Relaxed structures: W2ReO9

One point defect at a time was put into W2ReO9: O vacancy (site 2 of 4); O vacancy (site 3 of 4). The perfect cell has 24 atoms. Its lattice was held, and the atoms relaxed.

W2ReO9 (Cmmm), relaxed in PBEsol (Quantum ESPRESSO):
{"group": "Cmmm", "cell": {"a": 7.404, "b": 12.725, "c": 3.789}, "sites": [["O", "2c", 0, 0.5, 0.5], ["O", "4f", 0.25, 0.25, 0.5], ["O", "4i", 0, 0.2141, 0], ["O", "8p", 0.1755, 0.3943, 0], ["Re", "2b", 0, 0.5, 0], ["W", "4e", 0.25, 0.25, 0]]}

A neutral O vacancy (site 2 of 4) in W2ReO9 (Cmmm), 24-atom cell, relaxed in PBEsol (Quantum ESPRESSO):
23
Lattice="3.7093 6.4082 0 0 0 -7.5772 -3.6518 6.3914 -3.7886" pbc="T T T"
O -1.84 3.241 -9.437
O -0.018 6.389 -9.437
O -0.019 2.845 -7.577
Re 1.811 3.23 -7.577
O 1.232 5.008 -7.577
W 0.15 6.531 -7.577
O 1.662 7.593 -7.577
O -1.253 7.78 -7.577
W 1.83 9.433 -7.577
O 0.048 10.028 -7.577
O -1.84 3.241 -5.718
O 1.828 3.22 -5.691
O -0.018 6.389 -5.718
O 0.031 2.731 -3.789
Re 1.803 3.234 -3.789
O -1.265 5.01 -3.789
O 1.356 5.02 -3.789
W -0.014 6.437 -3.789
O -1.286 7.776 -3.789
O 1.39 7.751 -3.789
W 1.829 9.623 -3.789
O 0.036 10.058 -3.789
O 1.828 3.22 -1.886

A neutral O vacancy (site 3 of 4) in W2ReO9 (Cmmm), 24-atom cell, relaxed in PBEsol (Quantum ESPRESSO):
{"group": "C2/m", "cell": {"a": 14.722, "b": 7.577, "c": 7.404, "beta": 120.19}, "sites": [["O", "2b", 0, 0.5, 0], ["O", "2c", 0, 0, 0.5], ["O", "2d", 0, 0.5, 0.5], ["O", "4i", 0.2412, 0.5, 0.4763], ["O", "8j", 0.0366, 0.2407, 0.7906], ["O", "8j", 0.14, 0.2254, 0.2112], ["O", "8j", 0.1439, 0.2504, 0.5689], ["Re", "4f", 0.25, 0.25, 0.5], ["W", "4g", 0, 0.2609, 0], ["W", "4h", 0, 0.2485, 0.5]]}
